Relaxed structures: GaVC2

Films of GaVC2 with (11-20) faces were cut to different thicknesses. Each has the bulk's composition, and bare surfaces. Indices refer to the conventional cell of the ordered crystal (P63mc). The in-plane lattice was held at the bulk's, and all atoms relaxed.

The (11-20) surface of GaVC2 (P63mc), 5.0 Å film, relaxed in PBEsol (GPAW):
24
Lattice="10.0855 0 0 0 5.7454 0 0 0 16.3167" pbc="T T F"
C 9.927 2.817 6.426
C 4.884 2.929 6.426
V 8.123 2.795 6.527
V 3.08 2.951 6.527
C 7.743 0.981 6.572
C 2.7 4.765 6.572
Ga 5.73 1.167 6.716
Ga 0.688 4.578 6.716
V 3.112 0.035 8.158
C 4.986 0 8.158
C 10.029 0 8.158
Ga 0.543 1.909 8.158
C 2.664 1.947 8.158
Ga 5.585 3.837 8.158
C 7.706 3.799 8.158
V 8.155 5.711 8.158
Ga 5.73 1.167 9.6
Ga 0.688 4.578 9.6
C 7.743 0.981 9.745
C 2.7 4.765 9.745
V 8.123 2.795 9.79
V 3.08 2.951 9.79
C 9.927 2.817 9.891
C 4.884 2.929 9.891

The (11-20) surface of GaVC2 (P63mc), 6.6 Å film, relaxed in PBEsol (GPAW):
32
Lattice="10.0855 0 0 0 5.7454 0 0 0 17.9751" pbc="T T F"
C 9.922 2.844 6.342
C 4.879 2.901 6.342
V 8.11 2.82 6.466
V 3.067 2.926 6.466
C 7.74 1.028 6.709
C 2.697 4.718 6.709
Ga 5.713 1.186 6.853
Ga 0.671 4.559 6.853
Ga 0.557 1.905 8.019
Ga 5.6 3.84 8.019
C 2.695 1.926 8.07
C 7.738 3.82 8.07
V 3.12 0.014 8.236
C 10.028 0.011 8.239
C 4.985 5.734 8.239
V 8.162 5.732 8.236
V 3.12 2.886 9.739
C 4.985 2.862 9.737
V 8.162 2.859 9.739
C 10.028 2.884 9.737
C 7.738 0.947 9.906
C 2.695 4.798 9.906
Ga 5.6 0.967 9.956
Ga 0.557 4.778 9.956
Ga 0.671 1.687 11.122
Ga 5.713 4.059 11.122
C 2.697 1.845 11.266
C 7.74 3.9 11.266
V 3.067 0.053 11.51
V 8.11 5.692 11.51
C 4.879 0.028 11.633
C 9.922 5.717 11.633

The (11-20) surface of GaVC2 (P63mc), 8.3 Å film, relaxed in PBEsol (GPAW):
40
Lattice="10.0855 0 0 0 5.7454 0 0 0 19.6335" pbc="T T F"
C 9.915 2.823 6.398
C 4.872 2.922 6.398
V 8.114 2.827 6.513
V 3.071 2.918 6.513
C 7.737 1.027 6.635
C 2.694 4.719 6.635
Ga 5.723 1.186 6.781
Ga 0.68 4.559 6.781
C 10.021 0.015 8.147
Ga 0.555 1.917 8.11
Ga 5.598 3.828 8.11
C 4.978 5.73 8.147
V 3.122 0.022 8.168
C 2.682 1.934 8.16
C 7.725 3.812 8.16
V 8.165 5.723 8.168
C 7.73 0.939 9.817
Ga 5.613 0.958 9.817
V 3.132 2.892 9.817
C 4.98 2.884 9.817
V 8.174 2.854 9.817
C 10.023 2.861 9.817
Ga 0.57 4.788 9.817
C 2.688 4.807 9.817
V 3.122 0.022 11.466
C 10.021 0.015 11.487
Ga 0.555 1.917 11.523
C 2.682 1.934 11.473
Ga 5.598 3.828 11.523
C 7.725 3.812 11.473
C 4.978 5.73 11.487
V 8.165 5.723 11.466
Ga 5.723 1.186 12.853
Ga 0.68 4.559 12.853
C 7.737 1.027 12.998
C 2.694 4.719 12.998
V 8.114 2.827 13.12
V 3.071 2.918 13.12
C 9.915 2.823 13.236
C 4.872 2.922 13.236
